Computed properties of CsNa4 (Immm)

This crystal was derived from CsRb4 (C2/m; itself made from Rb by substitution) by replacing Rb by Na.

Method
The geometry is from LDA (our DFT code, 420 eV cutoff) under symmetry constraints. Values from r2SCAN (our DFT code) follow a separate relaxation.

Computing times, on virtual CPUs of a shared Intel Xeon (Granite Rapids) server
Method | k-points | One run
LDA (our DFT code) | 6×6×9 | 1.8 min on 1 CPU
r2SCAN (our DFT code) | 6×6×9 | 2 min on 1 CPU
One run is the wall time to compute the 5-atom cell from scratch, at fixed geometry with those k-points, plus any analysis of its bands, orbitals and charges, which differs between methods.

The cell's proportions changed by 28% as it relaxed. The density of states is a broadened average over interpolated bands, and can be 20% or more from the value at the Fermi level itself. LDA: This metal's shear constants change too much with the k-mesh or smearing to give.

Properties
Property | LDA | r2SCAN
Formation energy (eV/atom) | 0.038 | 0.057
Volume per atom (Å³) | 44.41 | 51.99
Bulk modulus (GPa) | 6 | n/a
Density of states at E_F (states/eV per atom) | 0.57 | 0.57
Highest phonon at Γ (cm⁻¹) | 117 | 112

It has no band gap in LDA. Local-orbital PBE in the program CP2K has no result, as its relaxation didn't settle in 14 steps. The machine-learned potential PET-OMAD-S has no result, as it relaxes the crystal to another structure.

Stability
At 0 K, LDA finds no imaginary vibration at the zone centre. In LDA it is unstable against its elements.

Structure
data_CsNa4
_symmetry_space_group_name_H-M 'Immm'
_symmetry_Int_Tables_number 71
_cell_length_a 4.453
_cell_length_b 5.935
_cell_length_c 16.802
_cell_angle_alpha 90
_cell_angle_beta 90
_cell_angle_gamma 90
loop_
_atom_site_label
_atom_site_fract_x
_atom_site_fract_y
_atom_site_fract_z
Na1 0 0 0.2677
Na2 0.5 0 0.108
Cs1 0 0.5 0